Tetragonal Al5Co2MnNi2 from first principles

Al5Co2MnNi2 was built from Fe5Co2PtNi2 (P4/mmm; itself made from CoFe by substitution) by replacing Pt by Mn, then replacing Fe by Al.

Structure relaxed by PBEsol in the program VASP. Relaxed separately: the machine-learned potential MACE-MPA-0.

Computing times, on virtual CPUs of a shared server
Method | k-points | One run
PBEsol (VASP) | 10×10×2 | 2.8 min on 4 CPUs
MACE-MPA-0 | n/a | under 1 s on 1 CPU
One run is the wall time to compute the 10-atom cell from scratch, at fixed geometry with those k-points, plus any analysis of its bands, orbitals and charges, which differs between methods.

The density of states is a broadened average over interpolated bands, and can be 20% or more from the value at the Fermi level itself. The formation energy's elemental references include antiferromagnetic fcc Mn. The spins were started parallel, and another order may lie lower.

{"space_group": "P4/mmm (No. 123)", "abc_angstrom": [2.818, 2.818, 14.731], "angles": [90, 90, 90], "sites": [["Al", "2g", 0, 0, 0.1076], ["Al", "2g", 0, 0, 0.3006], ["Al", "1b", 0, 0, 0.5], ["Co", "2h", 0.5, 0.5, 0.2038], ["Ni", "2h", 0.5, 0.5, 0.3995], ["Mn", "1c", 0.5, 0.5, 0]]}

At 0 K, MACE-MPA-0 finds no imaginary vibration in a supercell of 40 atoms.

Property | PBEsol | MACE-MPA-0
Formation energy (eV/atom) | −0.570 | −0.561
Spin moment per atom (μB) | 0.17 | n/a
Volume per atom (Å³) | 11.70 | 12.05
Bulk modulus (GPa) | n/a | 153
Density of states at E_F (states/eV per atom) | 0.50 | n/a

It has no band gap in PBEsol, and the states at the Fermi level are mainly Co d and Ni d.